Relaxed structures: WMo3

A uniaxial stress strained WMo3 along [1-100]. Positive strain is tensile. Indices refer to the conventional cell of the ordered crystal (R-3m). On the cubic axes of the simpler crystal in which Mo and W aren't told apart, [1-100] is of the type <211>. The atoms and the rest of the lattice relaxed, so that the only stress is the imposed one.

WMo3 (R-3m), -2.4% uniaxial strain along [1-100], relaxed in PBE (VASP):
{"group": "C2/m", "cell": {"a": 5.373, "b": 9.011, "c": 2.772, "beta": 110.01}, "sites": [["Mo", "2d", 0, 0.5, 0.5], ["Mo", "4e", 0.25, 0.25, 0], ["W", "2c", 0, 0, 0.5]]}

WMo3 (R-3m), -1.2% uniaxial strain along [1-100], relaxed in PBE (VASP):
{"group": "C2/m", "cell": {"a": 5.429, "b": 8.986, "c": 2.759, "beta": 109.73}, "sites": [["Mo", "2d", 0, 0.5, 0.5], ["Mo", "4e", 0.25, 0.25, 0], ["W", "2c", 0, 0, 0.5]]}

WMo3 (R-3m), +1.2% uniaxial strain along [1-100], relaxed in PBE (VASP):
{"group": "C2/m", "cell": {"a": 5.547, "b": 8.93, "c": 2.735, "beta": 109.31}, "sites": [["Mo", "2d", 0, 0.5, 0.5], ["Mo", "4e", 0.25, 0.25, 0], ["W", "2c", 0, 0, 0.5]]}

WMo3 (R-3m), +2.4% uniaxial strain along [1-100], relaxed in PBE (VASP):
{"group": "C2/m", "cell": {"a": 5.608, "b": 8.899, "c": 2.725, "beta": 109.17}, "sites": [["Mo", "2d", 0, 0.5, 0.5], ["Mo", "4e", 0.25, 0.25, 0], ["W", "2c", 0, 0, 0.5]]}

WMo3 (R-3m), +2.4% uniaxial strain along [1-100], other dimensions held, relaxed in PBE (VASP):
{"group": "C2/m", "cell": {"a": 5.604, "b": 8.959, "c": 2.746, "beta": 109.07}, "sites": [["Mo", "2d", 0, 0.5, 0.5], ["Mo", "4e", 0.25, 0.25, 0], ["W", "2c", 0, 0, 0.5]]}
